Relaxed structures: SrNbO3

The crystal structure of SrNbO3 was changed from Pm-3m to Cmcm or Imma. The composition was held, and the atoms and the lattice relaxed within each structure's symmetry.

SrNbO3 (Cmcm), relaxed in PBEsol (VASP):
{"group": "Cmcm", "cell": {"a": 3.087, "b": 10.656, "c": 7.632}, "sites": [["Nb", "4a", 0, 0, 0], ["O", "4c", 0, 0.054, 0.25], ["O", "8f", 0, 0.372, 0.0518], ["Sr", "4c", 0, 0.2541, 0.75]]}
